Relaxed structures: YbAgSe2

In YbAgSe2, one Ag atom in 8 was replaced by Hg or Pb. All runs used one cell of 32 atoms, in which the atoms and the lattice relaxed.

YbAgSe2 (P212121), relaxed in r2SCAN (our DFT code):
{"group": "P2_12_12_1", "cell": {"a": 4.233, "b": 6.697, "c": 13.762}, "sites": [["Ag", "4a", 0.0078, 0.2036, 0.3738], ["Se", "4a", 0.24, 0.9971, 0.5246], ["Se", "4a", 0.2406, 0.5932, 0.7255], ["Yb", "4a", 0.2411, 0.7032, 0.3739]]}

YbAgSe2 (P212121), relaxed in PBEsol (our DFT code):
{"group": "P2_12_12_1", "cell": {"a": 4.208, "b": 6.524, "c": 13.573}, "sites": [["Ag", "4a", 0.0062, 0.2047, 0.3699], ["Se", "4a", 0.2248, 0.5934, 0.7253], ["Se", "4a", 0.2258, 0.0043, 0.5247], ["Yb", "4a", 0.2245, 0.7024, 0.3755]]}

YbAgSe2 (P212121), relaxed in GAM (VASP):
{"group": "P2_12_12_1", "cell": {"a": 4.235, "b": 7.121, "c": 13.871}, "sites": [["Ag", "4a", 0.014, 0.2093, 0.3842], ["Se", "4a", 0.2427, 0.5829, 0.7262], ["Se", "4a", 0.2438, 0.9676, 0.5302], ["Yb", "4a", 0.2438, 0.7158, 0.3688]]}

Hg substituting for Ag in YbAgSe2 (P212121), 1 in 8, relaxed in r2SCAN (our DFT code):
32
Lattice="-4.2512 6.7298 -0.0033 -4.2398 -6.7227 -0.0005 4.2518 -0.0063 13.7785" pbc="T T T"
Se -7.372 0.043 0.325
Se -3.149 0.018 0.335
Ag -4.371 -1.966 1.729
Yb -5.253 1.37 1.733
Yb -1.026 1.363 1.69
Ag -4.159 4.717 1.708
Se -3.131 -3.957 3.088
Se -3.124 2.714 3.111
Se -1.11 -0.641 3.748
Se -5.381 -0.611 3.79
Yb -3.243 4.694 5.138
Yb -3.242 -1.955 5.152
Ag -4.251 1.38 5.155
Hg 0.051 1.36 5.159
Se -1.131 -3.331 6.539
Se -1.125 3.376 6.555
Se -3.225 -0.011 7.226
Se 1.046 -0.041 7.245
Ag -2.011 -4.725 8.644
Yb -1.109 -1.367 8.632
Ag -2.135 1.985 8.656
Yb -1.067 5.352 8.661
Se -3.207 -2.751 10.002
Se 1.026 -2.721 9.997
Se -1.007 -6.109 10.689
Se -1.013 0.627 10.662
Ag -2.154 -1.364 12.03
Yb -3.131 2.006 12.027
Yb 1.1 1.987 12.039
Ag 2.098 -1.384 12.057
Se -1.008 -3.385 13.423
Se -1.014 3.338 13.445

Hg substituting for Ag in YbAgSe2 (P212121), 1 in 8, relaxed in PBEsol (our DFT code):
32
Lattice="-4.2245 6.5647 -0.0058 -4.2073 -6.5541 0.0005 4.2245 -0.0117 13.589" pbc="T T T"
Se -7.258 -0.003 0.32
Se -3.076 -0.03 0.334
Yb -0.952 1.324 1.643
Yb -5.149 1.342 1.69
Ag -4.148 4.611 1.742
Ag -4.341 -1.905 1.756
Se -3.044 -3.831 3.018
Se -3.032 2.649 3.068
Se -5.415 -0.582 3.743
Se -1.168 -0.639 3.684
Hg 0.072 1.33 5.033
Ag -4.213 1.354 5.033
Yb -3.289 -1.903 5.098
Yb -3.292 4.579 5.093
Se -1.187 -3.301 6.445
Se -1.177 3.258 6.465
Se -3.254 0.039 7.129
Se 0.985 -0.008 7.169
Yb -1.169 -1.341 8.493
Yb -1.124 5.218 8.52
Ag -2.005 -4.621 8.577
Ag -2.101 1.933 8.583
Se -3.248 -2.695 9.861
Se 0.958 -2.662 9.857
Se -0.941 0.604 10.517
Se -0.93 -5.963 10.552
Ag 2.086 -1.36 11.841
Ag -2.135 -1.343 11.809
Yb 1.159 1.932 11.895
Yb -3.039 1.955 11.882
Se -0.942 -3.259 13.232
Se -0.947 3.302 13.257

Pb substituting for Ag in YbAgSe2 (P212121), 1 in 8, relaxed in r2SCAN (our DFT code):
32
Lattice="-4.2239 6.8336 -0.0804 -4.1938 -6.8141 0.0504 4.2572 -0.1436 13.8527" pbc="T T T"
Se -3.184 0.045 0.332
Se -7.34 0.054 0.307
Ag -4.614 -1.858 1.655
Yb -1.058 1.408 1.66
Yb -5.269 1.484 1.683
Ag -4.233 4.82 1.668
Se -3.165 -3.762 2.909
Se -3.132 2.786 3.055
Se -5.411 -0.485 3.834
Se -0.977 -0.531 3.818
Yb -3.183 -1.837 5.1
Yb -3.205 4.669 5.126
Ag -3.994 1.385 5.2
Pb -3.472 -5.376 5.29
Se -1.191 -3.479 6.536
Se -1.044 3.394 6.493
Se -3.174 -0.089 7.322
Se 1.073 -0.345 7.479
Ag -1.938 1.91 8.633
Ag -1.852 -4.981 8.734
Yb -1.113 -1.58 8.732
Yb -1.018 5.238 8.705
Se -3.154 -3.022 10.065
Se 1.037 -2.986 10.073
Se -1.008 0.45 10.716
Se -0.97 -6.393 10.836
Ag 2.001 -1.57 12.14
Ag -2.191 -1.547 12.083
Yb 1.091 1.833 12.07
Yb -3.09 1.877 12.053
Se -0.982 3.272 13.433
Se -1.002 -3.584 13.476

Pb substituting for Ag in YbAgSe2 (P212121), 1 in 8, relaxed in PBEsol (our DFT code):
32
Lattice="-4.1813 6.6662 -0.073 -4.1608 -6.6531 0.0382 4.2274 -0.119 13.6789" pbc="T T T"
Se -7.19 -0.006 0.302
Se -3.111 -0.006 0.332
Yb -0.979 1.361 1.605
Ag -4.621 -1.799 1.651
Yb -5.153 1.462 1.66
Ag -4.176 4.702 1.707
Se -3.089 -3.628 2.815
Se -3.013 2.724 3.024
Se -5.416 -0.464 3.787
Se -1.015 -0.523 3.762
Yb -3.208 -1.794 5.051
Ag -3.988 1.365 5.077
Yb -3.222 4.557 5.102
Pb -3.438 -5.246 5.166
Se -1.074 3.285 6.433
Se -1.219 -3.426 6.461
Se -3.199 -0.019 7.221
Se 1.003 -0.282 7.413
Yb -1.178 -1.527 8.6
Ag -1.909 1.869 8.58
Yb -1.058 5.129 8.584
Ag -1.848 -4.869 8.661
Se -3.19 -2.966 9.921
Se 0.97 -2.902 9.938
Se -0.927 0.439 10.584
Se -0.889 -6.233 10.705
Ag -2.189 -1.506 11.856
Ag 1.991 -1.519 11.936
Yb -2.977 1.849 11.923
Yb 1.152 1.8 11.945
Se -0.935 -3.438 13.276
Se -0.903 3.269 13.267
